Computed properties of KCuIn (F-43m)

This crystal was derived from KPtIn (F-43m; itself made from PtIn2 by substitution) by replacing Pt by Cu.

We optimised the atoms and lattice with plane-wave PBE in VASP, keeping the symmetry. For comparison we relaxed it with the machine-learned potential SevenNet-0.

Computing times, on virtual CPUs of a shared server
Method | k-points | One run
PBE (VASP) | 10×10×10 | 81 s on 1 CPU
SevenNet-0 | n/a | under 1 s on 1 CPU
One run is the wall time to compute the 3-atom cell from scratch, at fixed geometry with those k-points, plus any analysis of its bands, orbitals and charges, which differs between methods.

A machine-learned potential finds that this structure, once disturbed, distorts and gains at least 240 meV per atom. The density of states is a broadened average over interpolated bands, and can be 20% or more from the value at the Fermi level itself. The Fermi velocity is from interpolated bands, which at times puts it 10 to 20% too low.

The crystal is cubic (F-43m). Its primitive cell in POSCAR format:
KCuIn
1.0
0 3.5658 3.5658
3.5658 0 3.5658
3.5658 3.5658 0
K In Cu
1 1 1
Direct
0.75 0.75 0.75
0.25 0.25 0.25
0 0 0

Property | Method and value
Formation energy (eV/atom) | PBE gives 0.332, SevenNet-0 gives 0.272
Volume per atom (Å³) | PBE gives 30.23, SevenNet-0 gives 29.68
Density of states at E_F (states/eV per atom) | PBE gives 0.57
Mean Fermi velocity (10⁵ m/s) | PBE gives 6.2

It has no band gap in PBE.

At 0 K, SevenNet-0 finds it unstable against strain. In PBE it is unstable against its elements.